Relaxed structures: TaPd3

In TaPd3, one Pd atom in 27 (site 1 of 2) was replaced by Mn or Fe. All runs used one cell of 36 atoms, in which the atoms and the lattice relaxed.

TaPd3 (I4/mmm), relaxed in PBEsol:
{"group": "I4/mmm", "cell": {"a": 3.875, "c": 7.954}, "sites": [["Pd", "2b", 0, 0, 0.5], ["Pd", "4d", 0, 0.5, 0.25], ["Ta", "2a", 0, 0, 0]]}

Mn substituting for Pd (site 1 of 2) in TaPd3 (I4/mmm), 1 in 27, spin-polarized, relaxed in PBEsol:
{"group": "I4/mmm", "cell": {"a": 11.628, "c": 7.935}, "sites": [["Mn", "2b", 0, 0, 0.5], ["Pd", "4d", 0, 0.5, 0.25], ["Pd", "8h", 0.1655, 0.1655, 0], ["Pd", "8j", 0, 0.3338, 0.5], ["Pd", "16k", 0.1665, 0.3335, 0.25], ["Pd", "16n", 0, 0.165, 0.2535], ["Ta", "2a", 0, 0, 0], ["Ta", "8h", 0.1673, 0.1673, 0.5], ["Ta", "8i", 0, 0.3339, 0]]}

Mn substituting for Pd (site 1 of 2) in TaPd3 (I4/mmm), 1 in 27, spin-polarized, relaxed in HSE06 (doubtful):
{"group": "I4/mmm", "cell": {"a": 11.718, "c": 7.955}, "sites": [["Mn", "2b", 0, 0, 0.5], ["Pd", "4d", 0, 0.5, 0.25], ["Pd", "8h", 0.1646, 0.1646, 0], ["Pd", "8j", 0, 0.3338, 0.5], ["Pd", "16k", 0.1664, 0.3336, 0.25], ["Pd", "16n", 0, 0.1653, 0.2555], ["Ta", "2a", 0, 0, 0], ["Ta", "8h", 0.1735, 0.1735, 0.5], ["Ta", "8i", 0, 0.3347, 0]]}

Fe substituting for Pd (site 1 of 2) in TaPd3 (I4/mmm), 1 in 27, spin-polarized, relaxed in PBEsol:
{"group": "I4/mmm", "cell": {"a": 11.595, "c": 7.956}, "sites": [["Fe", "2b", 0, 0, 0.5], ["Pd", "4d", 0, 0.5, 0.25], ["Pd", "8h", 0.1665, 0.1665, 0], ["Pd", "8j", 0, 0.3337, 0.5], ["Pd", "16k", 0.1666, 0.3334, 0.25], ["Pd", "16n", 0, 0.1647, 0.2515], ["Ta", "2a", 0, 0, 0], ["Ta", "8h", 0.1633, 0.1633, 0.5], ["Ta", "8i", 0, 0.3338, 0]]}

Fe substituting for Pd (site 1 of 2) in TaPd3 (I4/mmm), 1 in 27, spin-polarized, relaxed in HSE06 (doubtful):
{"group": "I4/mmm", "cell": {"a": 11.654, "c": 7.987}, "sites": [["Fe", "2b", 0, 0, 0.5], ["Pd", "4d", 0, 0.5, 0.25], ["Pd", "8h", 0.1659, 0.1659, 0], ["Pd", "8j", 0, 0.3334, 0.5], ["Pd", "16k", 0.1665, 0.3335, 0.25], ["Pd", "16n", 0, 0.1648, 0.2528], ["Ta", "2a", 0, 0, 0], ["Ta", "8h", 0.1676, 0.1676, 0.5], ["Ta", "8i", 0, 0.334, 0]]}
